Tetragonal NbRhCu from first principles

NbRhCu was built from NbRhAu (I4mm) by replacing Au by Cu.

Method
The geometry is from r2SCAN (our DFT code, 500 eV cutoff) under symmetry constraints. Values from PBEsol (our DFT code) follow a separate relaxation.

Computing times, on virtual CPUs of a shared AMD EPYC server
Method | k-points | One run
r2SCAN (our DFT code) | 12×12×12 | 43 s on 1 CPU
PBEsol (our DFT code) | 12×12×12 | 32 s on 1 CPU
revTPSS (VASP) | 12×12×12 | not given
OFR2 (VASP) | 12×12×12 | not given
HSE06 (our DFT code) | 10×10×10 | 44 s on 4 CPUs
One run is the wall time to compute the 3-atom cell from scratch, at fixed geometry with those k-points, plus any analysis of its bands, orbitals and charges, which differs between methods.

The plasma energy is the unscreened one, from the bands' slopes on the Fermi surface, which was sampled on a fine grid of its own, and not on the k-mesh. It is not the plasmon's energy, which is shifted by transitions between bands. Among metals that have been measured, Drude fits to optical data mostly come within 10% of such values for simple and noble metals. They are up to about 40% lower for transition metals and their compounds, and lower still for strongly correlated ones. The mean over directions is a root mean square. The product ρλ of resistivity and mean free path follows from the Fermi surface alone, which was sampled on a fine grid of its own, and not on the k-mesh. It assumes one mean free path λ for all electrons, and gives neither ρ nor λ by itself. The smaller it is, the less resistivity a thin film's or wire's surfaces add. As a guide to real films it is rough: among metals that have been measured, fits to resistivity against thickness match it for some, and are larger for most, at times tenfold. The mean over directions is a harmonic one.

Structure
The crystal is tetragonal (I4mm). Its primitive cell in extended XYZ format, in Å:
3
Lattice="0 -3.2743 0 -3.2743 0 0 1.6371 -1.6371 -4.0974" pbc="T T T"
Nb -1.637 -1.637 -4.033
Rh -1.637 -1.637 -1.24
Cu 0 -3.274 -2.624

Properties
Method | Formation energy (eV/atom) | Volume per atom (Å³) | Drude plasma energy (mean over directions), in eV | Resistivity times mean free path, ρλ (mean over directions), in 10⁻¹⁶ Ω m²
r2SCAN | −0.250 | 14.64 | 3.62 | 12.8
PBEsol | −0.219 | 14.37 | 3.56 | 12.5

It has no band gap in r2SCAN, and the states at the Fermi level are mainly Nb d and Rh d. It has none in HSE06 either.

Stability
At 0 K, PBEsol finds it unstable against strain.